Al4NP2As (P-4m2)

This crystal was derived from Ga4NP2As (P-4m2; itself made from GaP by substitution) by replacing Ga by Al.

Method
Structure relaxed by r2SCAN in the program VASP. Also run on that structure: the hybrid HSE06 (VASP).

Computing times, on virtual CPUs of a shared Intel Xeon server
Method | k-points | One run
r2SCAN (VASP) | 7×7×2 | 82 s on 1 CPU
LAK (VASP) | 7×7×2 | 2.1 min on 1 CPU
SCAN0 (VASP) | 4×4×1 | 1.9 min on 1 CPU
HSE06 (VASP) | 4×4×1 | 82 s on 1 CPU
One run is the wall time to compute the 8-atom cell from scratch, at fixed geometry with those k-points, plus any analysis of its bands, orbitals and charges, which differs between methods.

The formation energy's elemental references include orthorhombic P. A mobility here is the drift mobility that phonons alone allow, with no impurities, defects or alloy disorder; a Hall mobility can be 0.6 to 2 times that. It is from the Boltzmann equation at the r2SCAN geometry, with bands fitted to a separate HSE06 run and spin–orbit coupling added. The phonons and couplings are PBEsol's, as the program for them takes no meta-GGA. The phonons are adjusted to match the speeds of sound and zone-centre vibrations of r2SCAN (VASP), and PBEsol's permittivity is lowered by a rule tuned to measured ones. In tests with r2SCAN the mobility was 0.7 to 1.2 times the highest measured one for the purest crystals (Si, Ge, GaAs and InP). Across 33 crystals this ratio was typically 1.3, as it was with PBEsol, and between 0.8 and 5 in four cases out of five. A change of under about 10% can be numerical. For holes, two kinds of valley lie so close in energy that HSE06's usual error could change the mobility greatly.

Structure
The crystal is tetragonal (P-4m2). Its primitive cell in JSON:
{"lattice_angstrom": [[3.7305, 0.0, 0.0], [0.0, 3.7305, 0.0], [0.0, 0.0, 10.2598]], "species": ["N", "P", "P", "Al", "Al", "Al", "Al", "As"], "fractional": [[0.5, 0.5, 0.0], [0.0, 0.0, 0.2166], [0.0, 0.0, 0.7834], [0.5, 0.0, 0.647], [0.0, 0.5, 0.9201], [0.5, 0.0, 0.0799], [0.0, 0.5, 0.353], [0.5, 0.5, 0.5]]}

Properties
Band gap (eV): r2SCAN gives 1.32, HSE06 gives 1.70
Formation energy (eV/atom): r2SCAN gives −0.728
Volume per atom (Å³): r2SCAN gives 17.85
Electron mobility at 300 K (mean over directions), in cm²/(V s): r2SCAN gives 923

In r2SCAN the gap is direct; the valence edge is mainly As p and P p. SCAN0 typically makes a semiconductor's gap 0.7 eV too wide. The hybrid SCAN0 in the program VASP disagrees on the band gap, giving 2.57 eV. All-electron LDA in the program FLEUR disagrees on the band gap, giving 0.86 eV.

Stability
At 0 K, r2SCAN finds no imaginary vibration at the zone centre.